Ca2Mo2NO5 (P4/mmm)

This crystal was derived from Sr2Mo2NO5 (P4/mmm) by replacing Sr by Ca.

The geometry is from r2SCAN (our DFT code, 500 eV cutoff) under symmetry constraints. Values from the hybrid HSE06 (our DFT code), PBEsol (our DFT code) and the machine-learned potential MACE-MPA-0 follow a separate relaxation.

Computing times, on virtual CPUs of a shared AMD EPYC server
Method | k-points | One run
r2SCAN (our DFT code) | 9×9×4 | 48 s on 1 CPU
r2SCAN (VASP) | 9×9×4 | not given
PBEsol (our DFT code) | 9×9×4 | 24 s on 1 CPU
r2SCAN+rVV10 (our DFT code) | 9×9×4 | 29 s on 1 CPU
HSE06 (our DFT code) | 9×9×4 | 53 s on 6 CPUs
MACE-MPA-0 | n/a | under 1 s on 1 CPU
PBEsol+DMFT (w2dynamics) | 10×10×4 | not given
One run is the wall time to compute the 10-atom cell from scratch, at fixed geometry with those k-points, plus any analysis of its bands, orbitals and charges, which differs between methods. DMFT's k-points and times are for primitive cells, which can have fewer atoms, and one run covers its bands and all the iterations of its loop.

A machine-learned potential finds that this structure, once disturbed, distorts and gains at least 123 meV per atom. HSE06 tends to make a metal's bands too wide and its moments too large, so a GGA is often nearer to measurement. The density of states is a broadened average over interpolated bands, and can be 20% or more from the value at the Fermi level itself.

Property | Method and value
Formation energy (eV/atom) | r2SCAN gives −2.309, HSE06 gives −2.070, PBEsol gives −2.204
Volume per atom (Å³) | r2SCAN gives 12.06, HSE06 gives 11.91, PBEsol gives 11.92, MACE-MPA-0 gives 12.92
Bulk modulus (GPa) | PBEsol gives 208, MACE-MPA-0 gives 161
Density of states at E_F (states/eV per atom) | r2SCAN gives 0.23, HSE06 gives 0.18, PBEsol gives 0.23
Shear modulus (GPa) | PBEsol gives 87, MACE-MPA-0 gives 60
Debye temperature from elasticity (K) | PBEsol gives 602, MACE-MPA-0 gives 508
Highest phonon at Γ (cm⁻¹) | PBEsol gives 781, MACE-MPA-0 gives 582

It has no band gap in r2SCAN, and the states at the Fermi level are mainly Mo d. It has none in HSE06 either. Dynamical mean-field theory (PBEsol+DMFT in w2dynamics; U = 3.7 eV and J = 0.53 eV on Mo d; a static U of 6 eV on N p and 8 eV on O p) describes the paramagnet at 600 K. Such results depend on U and J, and some true Mott insulators stay metals. The paramagnet is a Fermi liquid. It has a mass enhancement of 1.2 and no large unscreened d moment.

At 0 K, PBEsol finds it unstable, with imaginary vibration at the zone centre (down to 84i cm⁻¹).

data_Ca2Mo2NO5
_symmetry_space_group_name_H-M 'P4/mmm'
_symmetry_Int_Tables_number 123
_cell_length_a 3.906
_cell_length_b 3.906
_cell_length_c 7.901
_cell_angle_alpha 90
_cell_angle_beta 90
_cell_angle_gamma 90
loop_
_atom_site_label
_atom_site_fract_x
_atom_site_fract_y
_atom_site_fract_z
N1 0.5 0.5 0.5
O1 0.5 0.5 0
O2 0 0.5 0.2475
Ca1 0 0 0
Ca2 0 0 0.5
Mo1 0.5 0.5 0.2598